Relaxed structures: ScYAl2O6

Biaxial strain was applied to ScYAl2O6 in the (11-20) plane. Positive strain is tensile. The atoms and the rest of the lattice relaxed, so that the only stress is the imposed one.

ScYAl2O6 (P-3m1), -0.8% biaxial strain in the (11-20) plane, relaxed in PBEsol (Quantum ESPRESSO):
{"group": "C2/m", "cell": {"a": 5.722, "b": 3.357, "c": 11.359, "beta": 90.0}, "sites": [["Al", "4i", 0.1678, 0.5, 0.7427], ["O", "4i", 0.0026, 0, 0.7425], ["O", "4i", 0.1648, 0.5, 0.904], ["O", "4i", 0.1659, 0.5, 0.5823], ["Sc", "2c", 0, 0, 0.5], ["Y", "2a", 0, 0, 0]]}

ScYAl2O6 (P-3m1), +0.8% biaxial strain in the (11-20) plane, relaxed in PBEsol (Quantum ESPRESSO):
{"group": "C2/m", "cell": {"a": 5.815, "b": 3.305, "c": 11.542, "beta": 90.0}, "sites": [["Al", "4i", 0.1655, 0.5, 0.7428], ["O", "4i", 0.0024, 0, 0.2573], ["O", "4i", 0.1673, 0.5, 0.583], ["O", "4i", 0.1683, 0.5, 0.9035], ["Sc", "2c", 0, 0, 0.5], ["Y", "2a", 0, 0, 0]]}

ScYAl2O6 (P-3m1), +1.6% biaxial strain in the (11-20) plane, relaxed in PBEsol (Quantum ESPRESSO):
{"group": "C2/m", "cell": {"a": 5.861, "b": 3.281, "c": 11.634, "beta": 90.0}, "sites": [["Al", "4i", 0.1645, 0.5, 0.7429], ["O", "4i", 0.0045, 0, 0.2572], ["O", "4i", 0.1678, 0.5, 0.5834], ["O", "4i", 0.1698, 0.5, 0.9034], ["Sc", "2c", 0, 0, 0.5], ["Y", "2a", 0, 0, 0]]}

ScYAl2O6 (P-3m1), +1.6% biaxial strain in the (11-20) plane, other dimensions held, relaxed in PBEsol (Quantum ESPRESSO):
{"group": "C2/m", "cell": {"a": 5.861, "b": 3.33, "c": 11.634, "beta": 90.0}, "sites": [["Al", "4i", 0.1654, 0.5, 0.743], ["O", "4i", 0.0024, 0, 0.2572], ["O", "4i", 0.1671, 0.5, 0.5832], ["O", "4i", 0.1682, 0.5, 0.9037], ["Sc", "2c", 0, 0, 0.5], ["Y", "2a", 0, 0, 0]]}
